Relaxed structures: TeSe2

One point defect at a time was put into TeSe2: Te-on-Se antisite; Te vacancy; O interstitial. The perfect cell has 24 atoms. Its lattice was held, and the atoms relaxed.

A neutral Te-on-Se antisite in TeSe2 (C2), 24-atom cell, relaxed in r2SCAN+D3(BJ):
24
Lattice="-1.0676 3.8637 8.3177 1.0021 6.6516 -6.5756 -8.4974 5.3955 -0.2794" pbc="T T T"
Se -2.633 8.539 -4.014
Te -1.178 6.536 -3.226
Te -5.427 11.834 -2.925
Se -7.174 9.944 -2.573
Se -2.908 9.879 -2.018
Se -1.099 2.532 -0.836
Se -5.339 7.852 -0.547
Te -8.088 5.951 -0.347
Se -1.155 7.744 0.046
Te -3.859 5.862 0.236
Se -5.357 13.089 0.297
Se -5.577 3.938 0.546
Te -8.09 11.187 0.529
Te -3.868 11.112 1.104
Se -1.308 3.878 1.171
Se -5.615 9.214 1.439
Se -1.365 9.128 2.027
Se -7.952 7.112 2.83
Se -3.777 7.149 3.433
Se -8.019 12.467 3.751
Te -2.218 5.182 4.235
Te -6.462 10.542 4.534
Te -8.324 8.52 5.013
Se -4.007 8.502 5.423

A neutral Te-on-Se antisite in TeSe2 (C2), 24-atom cell, relaxed in rVV10:
24
Lattice="-1.0521 4.0205 8.2224 0.9838 6.7638 -6.4274 -8.4957 5.53 -0.2526" pbc="T T T"
Se -2.668 8.718 -3.941
Te -1.141 6.671 -3.118
Te -5.392 12.105 -2.8
Se -7.214 10.168 -2.434
Se -2.964 10.108 -1.865
Se -1.113 2.583 -0.871
Se -5.361 8.042 -0.553
Te -8.038 6.094 -0.297
Se -1.17 7.934 0.05
Te -3.805 6.014 0.274
Se -5.384 13.417 0.342
Se -5.598 4.047 0.621
Te -8.038 11.461 0.593
Se -1.345 3.982 1.213
Te -3.817 11.397 1.167
Se -5.642 9.454 1.516
Se -1.403 9.365 2.117
Se -7.964 7.316 2.759
Se -3.795 7.356 3.381
Se -8.024 12.799 3.714
Te -2.177 5.339 4.211
Te -6.392 10.833 4.532
Te -8.327 8.768 5.014
Se -4.031 8.751 5.458

A neutral Te vacancy in TeSe2 (C2), 24-atom cell, relaxed in r2SCAN+D3(BJ):
23
Lattice="-1.0676 3.8637 8.3177 1.0021 6.6516 -6.5756 -8.4974 5.3955 -0.2794" pbc="T T T"
Se -2.633 8.275 -3.855
Te -5.489 11.863 -2.915
Se -7.216 9.959 -2.59
Se -2.952 9.843 -2.187
Se -1.145 2.551 -0.878
Se -5.373 7.848 -0.563
Te -8.128 5.962 -0.384
Se -1.15 7.782 0.045
Te -3.887 5.871 0.237
Se -5.434 13.103 0.316
Te -8.169 11.183 0.542
Se -5.616 3.957 0.555
Te -3.915 11.136 1.076
Se -1.4 3.855 1.154
Se -5.624 9.21 1.441
Se -1.391 9.139 1.983
Se -8.006 7.168 2.894
Se -3.789 7.146 3.644
Se -7.954 12.417 3.838
Te -2.121 5.14 4.254
Te -6.226 10.464 4.572
Se -8.148 8.571 4.809
Se -3.876 8.711 5.343

A neutral Te vacancy in TeSe2 (C2), 24-atom cell, relaxed in rVV10:
23
Lattice="-1.0521 4.0205 8.2224 0.9838 6.7638 -6.4274 -8.4957 5.53 -0.2526" pbc="T T T"
Se -2.651 8.507 -3.816
Te -5.473 12.133 -2.792
Se -7.278 10.19 -2.451
Se -2.985 10.049 -2.007
Se -1.156 2.609 -0.894
Se -5.386 8.038 -0.556
Te -8.044 6.102 -0.338
Se -1.166 7.977 0.066
Te -3.81 6.023 0.278
Se -5.453 13.426 0.355
Se -5.639 4.063 0.603
Te -8.085 11.469 0.611
Te -3.84 11.41 1.147
Se -1.419 3.957 1.205
Se -5.646 9.45 1.521
Se -1.413 9.373 2.049
Se -8.042 7.367 2.834
Se -3.784 7.37 3.552
Se -7.993 12.769 3.798
Te -2.083 5.298 4.23
Te -6.202 10.757 4.572
Se -8.198 8.806 4.832
Se -3.896 8.908 5.391

A neutral O interstitial in TeSe2 (C2), 24-atom cell, relaxed in r2SCAN+D3(BJ):
25
Lattice="-1.0676 3.8637 8.3177 1.0021 6.6516 -6.5756 -8.4974 5.3955 -0.2794" pbc="T T T"
O -1.114 6.457 -4.876
Se -2.802 8.659 -3.697
Te -1.253 6.636 -3.053
Te -5.479 11.92 -2.986
Se -7.194 9.985 -2.769
Se -2.994 10.039 -1.766
Se -1.044 2.532 -0.924
Se -5.32 7.92 -0.559
Te -8.011 5.933 -0.501
Se -0.879 7.732 -0.15
Te -3.804 5.954 0.202
Se -5.418 13.143 0.275
Se -5.522 4.022 0.53
Te -8.001 11.12 0.463
Se -1.303 3.875 1.075
Te -3.896 11.244 1.115
Se -5.543 9.256 1.453
Se -1.301 9.103 1.776
Se -7.993 7.204 2.755
Se -3.717 7.252 3.579
Se -7.974 12.475 3.561
Te -2.23 5.249 4.278
Te -6.505 10.521 4.475
Se -8.222 8.588 4.747
Se -4.099 8.499 5.592

A neutral O interstitial in TeSe2 (C2), 24-atom cell, relaxed in rVV10:
25
Lattice="-1.0521 4.0205 8.2224 0.9838 6.7638 -6.4274 -8.4957 5.53 -0.2526" pbc="T T T"
O -1.187 6.643 -4.85
Se -2.797 8.837 -3.675
Te -1.194 6.785 -2.935
Te -5.428 12.188 -2.86
Se -7.217 10.206 -2.595
Se -3.038 10.256 -1.683
Se -1.067 2.591 -0.927
Se -5.312 8.095 -0.56
Te -7.939 6.092 -0.442
Se -0.967 7.899 -0.073
Te -3.74 6.077 0.261
Se -5.441 13.468 0.267
Te -7.972 11.405 0.534
Se -5.561 4.112 0.584
Te -3.868 11.542 1.141
Se -1.338 3.97 1.157
Se -5.575 9.488 1.513
Se -1.345 9.401 1.938
Se -8.003 7.408 2.723
Se -3.726 7.452 3.486
Se -7.981 12.79 3.556
Te -2.171 5.405 4.232
Te -6.435 10.801 4.496
Se -8.246 8.834 4.805
Se -4.092 8.752 5.589
